Relaxed structures: SnGe3Se4

Sheets with different numbers of (001) layers were taken from layered SnGe3Se4, stacked as in the bulk. Indices refer to the conventional cell of the ordered crystal (P21/m). Each sheet stands free in vacuum, and its atoms and in-plane lattice relaxed.

A sheet of SnGe3Se4 (P21/m), 1 layer, relaxed in rev-vdW-DF2 (VASP):
8
Lattice="4.0223 0 0 0 8.6022 0 0 0 15.8015" pbc="T T F"
Se 3.017 1.347 6.509
Ge 1.006 3.108 6.647
Se 3.017 5.645 6.582
Ge 1.006 7.396 6.575
Ge 3.017 1.003 9.017
Se 1.006 7.845 9.077
Se 1.006 3.332 9.185
Sn 3.017 5.306 9.293

A sheet of SnGe3Se4 (P21/m), 2 layers, relaxed in rev-vdW-DF2 (VASP):
16
Lattice="4.003 0 0 0 8.681 0 0 0 21.7624" pbc="T T F"
Se 3.002 1.844 6.746
Ge 1.001 7.926 6.683
Ge 1.001 3.59 6.779
Se 3.002 6.192 6.755
Se 1.001 8.401 9.195
Ge 3.002 1.461 9.277
Se 1.001 3.85 9.32
Sn 3.002 5.796 9.489
Sn 1.001 6.695 12.273
Se 3.002 8.641 12.442
Ge 1.001 2.349 12.485
Se 3.002 4.09 12.568
Ge 3.002 0.22 14.984
Se 1.001 1.966 15.016
Se 1.001 6.299 15.007
Ge 3.002 4.565 15.08
